Relaxed structures: Bi2Sb2Se3Te3

In Bi2Sb2Se3Te3, a fraction x of the Te atoms was replaced by S. Every composition used one cell of 10 atoms with 3 of these sites, and the atoms and the lattice relaxed.

Bi2Sb2Se3Te3 (Pm), relaxed in PBE+D3(BJ) (VASP):
{"group": "Pm", "cell": {"a": 7.287, "b": 4.203, "c": 10.028, "beta": 103.69}, "sites": [["Bi", "1a", 0.4083, 0, 0.204], ["Bi", "1a", 0.5946, 0, 0.8101], ["Sb", "1b", 0.1037, 0.5, 0.7988], ["Sb", "1b", 0.8979, 0.5, 0.2049], ["Se", "1a", 0.7958, 0, 0.3622], ["Se", "1b", 0.2762, 0.5, 0.358], ["Se", "1b", 0.5047, 0.5, 0.0116], ["Te", "1a", 0.0033, 0, 0.0059], ["Te", "1a", 0.2014, 0, 0.6173], ["Te", "1b", 0.7141, 0.5, 0.6272]]}

Bi2Sb2Se3Te2S (Pm), relaxed in PBE+D3(BJ) (VASP):
{"group": "Pm", "cell": {"a": 7.177, "b": 4.14, "c": 9.853, "beta": 104.08}, "sites": [["Bi", "1a", 0.3915, 0, 0.1961], ["Bi", "1a", 0.612, 0, 0.8128], ["S", "1a", 0.0054, 0, 0.009], ["Sb", "1b", 0.1027, 0.5, 0.8229], ["Sb", "1b", 0.9018, 0.5, 0.1871], ["Se", "1a", 0.7937, 0, 0.3456], ["Se", "1b", 0.2724, 0.5, 0.3607], ["Se", "1b", 0.4992, 0.5, 0.0065], ["Te", "1a", 0.2033, 0, 0.6379], ["Te", "1b", 0.718, 0.5, 0.6215]]}

Bi2Sb2Se3TeS2 (Pm), relaxed in PBE+D3(BJ) (VASP):
{"group": "Pm", "cell": {"a": 7.045, "b": 4.071, "c": 9.793, "beta": 103.83}, "sites": [["Bi", "1a", 0.3915, 0, 0.2003], ["Bi", "1a", 0.6004, 0, 0.8026], ["S", "1a", 0.0034, 0, 0.9983], ["S", "1a", 0.2139, 0, 0.6688], ["Sb", "1b", 0.1082, 0.5, 0.8142], ["Sb", "1b", 0.9028, 0.5, 0.1844], ["Se", "1a", 0.7999, 0, 0.3488], ["Se", "1b", 0.2686, 0.5, 0.3676], ["Se", "1b", 0.4975, 0.5, 0.0052], ["Te", "1b", 0.7139, 0.5, 0.6098]]}

Bi2Sb2Se3S3 (Pm), relaxed in PBE+D3(BJ) (VASP):
{"group": "Pm", "cell": {"a": 6.962, "b": 4.013, "c": 9.546, "beta": 104.16}, "sites": [["Bi", "1a", 0.3945, 0, 0.2029], ["Bi", "1a", 0.6036, 0, 0.7915], ["S", "1a", 0.2028, 0, 0.6509], ["S", "1a", 0.9956, 0, 0.9937], ["S", "1b", 0.7288, 0.5, 0.6368], ["Sb", "1b", 0.094, 0.5, 0.8], ["Sb", "1b", 0.9014, 0.5, 0.1907], ["Se", "1a", 0.7986, 0, 0.3615], ["Se", "1b", 0.28, 0.5, 0.3768], ["Se", "1b", 0.5009, 0.5, 0.9953]]}
